Relaxed structures: GaBi

Films of GaBi with (001) faces were cut to different thicknesses. Each has the bulk's composition, and bare surfaces. The in-plane lattice was held at the bulk's, and all atoms relaxed.

The (001) surface of GaBi (P4/nmm), 4.7 Å film, relaxed in PBEsol (Quantum ESPRESSO):
4
Lattice="4.6755 0 0 0 4.6755 0 0 0 16.5923" pbc="T T F"
Bi 0 2.338 6.568
Ga 0 0 8.296
Ga 2.338 2.338 8.296
Bi 2.338 0 10.024

The (001) surface of GaBi (P4/nmm), 9.4 Å film, relaxed in PBEsol (Quantum ESPRESSO):
8
Lattice="4.6755 0 0 0 4.6755 0 0 0 21.2945" pbc="T T F"
Bi 0 2.338 6.61
Ga 0 0 8.259
Ga 2.338 2.338 8.259
Bi 2.338 0 10.083
Bi 0 2.338 11.211
Ga 0 0 13.036
Ga 2.338 2.338 13.036
Bi 2.338 0 14.685

The (001) surface of GaBi (P4/nmm), 14.1 Å film, relaxed in PBEsol (Quantum ESPRESSO):
12
Lattice="4.6755 0 0 0 4.6755 0 0 0 25.9968" pbc="T T F"
Bi 0 2.338 6.58
Ga 0 0 8.246
Ga 2.338 2.338 8.246
Bi 2.338 0 10.065
Bi 0 2.338 11.211
Ga 0 0 12.998
Ga 2.338 2.338 12.998
Bi 2.338 0 14.785
Bi 0 2.338 15.932
Ga 0 0 17.751
Ga 2.338 2.338 17.751
Bi 2.338 0 19.417

The (001) surface of GaBi (P4/nmm), 18.8 Å film, relaxed in PBEsol (Quantum ESPRESSO):
16
Lattice="4.6755 0 0 0 4.6755 0 0 0 30.699" pbc="T T F"
Bi 0 2.338 6.553
Ga 0 0 8.213
Ga 2.338 2.338 8.213
Bi 2.338 0 10.044
Bi 0 2.338 11.142
Ga 0 0 12.954
Ga 2.338 2.338 12.954
Bi 2.338 0 14.724
Bi 0 2.338 15.975
Ga 0 0 17.746
Ga 2.338 2.338 17.746
Bi 2.338 0 19.557
Bi 0 2.338 20.655
Ga 0 0 22.486
Ga 2.338 2.338 22.486
Bi 2.338 0 24.146
